Trigonal Tl6AsPO8 from first principles

This crystal was modelled from Tl3PO4 (P63) by replacing 50% of the P by As in an ordered pattern.

How was it computed?
The geometry is from HSE06 (VASP, 520 eV cutoff) under symmetry constraints. Values from r2SCAN (VASP) and the machine-learned potential MACE-MPA-0 follow a separate relaxation.

Computing times, on virtual CPUs of a shared Intel Xeon server
Method | k-points | One run
HSE06 (VASP) | 2×2×3 | 4.4 min on 12 CPUs
r2SCAN (VASP) | 4×4×5 | 4.8 min on 4 CPUs
TASK (VASP) | 4×4×5 | 6.7 min on 2 CPUs
B3LYP (VASP) | 2×2×3 | 2.6 min on 16 CPUs
MACE-MPA-0 | n/a | under 1 s on 1 CPU
One run is the wall time to compute the 16-atom cell from scratch, at fixed geometry with those k-points, plus any analysis of its bands, orbitals and charges, which differs between methods. Semilocal runs correct the energies, forces and stresses of HSE06 (VASP) for a coarse k-mesh, and a single run's time leaves them out.

Spin-orbit coupling is left out of the properties listed below, though the crystal holds Tl. The formation energy's elemental references include orthorhombic P. The HSE06 k-mesh is coarse, which can put its gap about 0.05 eV off.

Where are the atoms?
data_Tl6AsPO8
_symmetry_space_group_name_H-M 'P3'
_symmetry_Int_Tables_number 143
_cell_length_a 8.954
_cell_length_b 8.954
_cell_length_c 5.196
_cell_angle_alpha 90
_cell_angle_beta 90
_cell_angle_gamma 120
loop_
_atom_site_label
_atom_site_fract_x
_atom_site_fract_y
_atom_site_fract_z
O1 0.3333 0.6667 0.1611
O2 0.6667 0.3333 0.698
O3 0.1281 0.5359 0.5931
O4 0.5945 0.147 0.0938
As1 0.3333 0.6667 0.4905
P1 0.6667 0.3333 0.9976
Tl1 0.0847 0.3689 0.9988
Tl2 0.3777 0.28 0.4972

What is known of its stability?
At 0 K, MACE-MPA-0 finds no imaginary vibration in a supercell of 32 atoms.

What does the calculation predict?
Band gap (eV): HSE06 gives 3.52, r2SCAN gives 2.87
Formation energy (eV/atom): HSE06 gives −1.366, r2SCAN gives −1.465, MACE-MPA-0 gives −1.449
Volume per atom (Å³): HSE06 gives 22.55, r2SCAN gives 20.58, MACE-MPA-0 gives 23.45
Bulk modulus (GPa): MACE-MPA-0 gives 8

In HSE06 the gap is indirect; the conduction edge is mainly Tl p and O s. TASK in the program VASP disagrees on the band gap, giving 4.51 eV.